Relaxed structures: Li

In pure Li, every Li atom was replaced by Na, K or Rb. Each began in the structure of Li, and the atoms and the lattice relaxed within its symmetry.

Li (Im-3m), relaxed in LDA (Quantum ESPRESSO):
{"group": "Im-3m", "cell": {"a": 3.362}, "sites": [["Li", "2a", 0, 0, 0]]}

Li (Im-3m), relaxed in rSCAN (VASP):
{"group": "Im-3m", "cell": {"a": 3.483}, "sites": [["Li", "2a", 0, 0, 0]]}

Li (Im-3m), relaxed in optB88-vdW (SIESTA):
{"group": "Im-3m", "cell": {"a": 3.41}, "sites": [["Li", "2a", 0, 0, 0]]}

K (Im-3m), relaxed in rSCAN (VASP):
{"group": "Im-3m", "cell": {"a": 5.357}, "sites": [["K", "2a", 0, 0, 0]]}

Rb (Im-3m), relaxed in rSCAN (VASP):
{"group": "Im-3m", "cell": {"a": 5.753}, "sites": [["Rb", "2a", 0, 0, 0]]}
